Computed properties of TiZn2Ga (P4/mmm)

This crystal was built from VZn2Ga (P4/mmm) by replacing V by Ti.

How was it computed?
r2SCAN: meta-GGA DFT (our DFT code), gave the structure
HSE06: hybrid DFT (our DFT code), relaxed for itself

Computing times, on virtual CPUs of a shared AMD EPYC server
Method | k-points | One run
r2SCAN (our DFT code) | 11×11×10 | 32 s on 1 CPU
SCAN (GPAW) | 11×11×10 | not given
HSE06 (our DFT code) | 9×9×8 | 24 s on 4 CPUs
HSE12s+SOC (our DFT code) | 9×9×8 | 1.7 min on 12 CPUs
One run is the wall time to compute the 4-atom cell from scratch, at fixed geometry with those k-points, plus any analysis of its bands, orbitals and charges, which differs between methods.

The plasma energy is the unscreened one, from the bands' slopes on the Fermi surface, which was sampled on a fine grid of its own, and not on the k-mesh. It is not the plasmon's energy, which is shifted by transitions between bands. Among metals that have been measured, Drude fits to optical data mostly come within 10% of such values for simple and noble metals. They are up to about 40% lower for transition metals and their compounds, and lower still for strongly correlated ones. The mean over directions is a root mean square. The resistivity is only the part that phonons cause in a perfect, ordered crystal, by the Boltzmann equation with harmonic phonons and no thermal expansion. In tests, half of 74 compounds measured 1.1 to 2 times r2SCAN's value, or 1.2 to 2.1 times PBEsol's, in part from their defects. A quarter measured more, carbides often several times as much, and a few about a third less than was computed. The mean over directions is the inverse of the mean conductivity, and is near a polycrystal's value. HSE06 tends to make a metal's bands too wide and its moments too large, so a GGA is often nearer to measurement.

What does the calculation predict?
Property | Method and value
Formation energy (eV/atom) | r2SCAN gives −0.374, HSE06 gives −0.350
Volume per atom (Å³) | r2SCAN gives 14.65, HSE06 gives 14.92
Resistivity from phonons at 300 K (mean over directions), in μΩ cm | r2SCAN gives 10.57
Drude plasma energy (mean over directions), in eV | r2SCAN gives 4.74

It has no band gap in r2SCAN, and the states at the Fermi level are mainly Ti d. It has none in HSE06 or HSE12s+SOC either. VdW-DF2 in the program VASP disagrees on the volume per atom, giving 16.44 Å³.

What is known of its stability?
At 0 K, r2SCAN finds no imaginary vibration in a supercell of 192 atoms.

Where are the atoms?
The crystal is tetragonal, P4/mmm (No. 123), with a = 3.837 Å, c = 3.979 Å. Its sites are Ti 1a (0, 0, 0); Zn 2e (0, 1/2, 1/2); Ga 1c (1/2, 1/2, 0).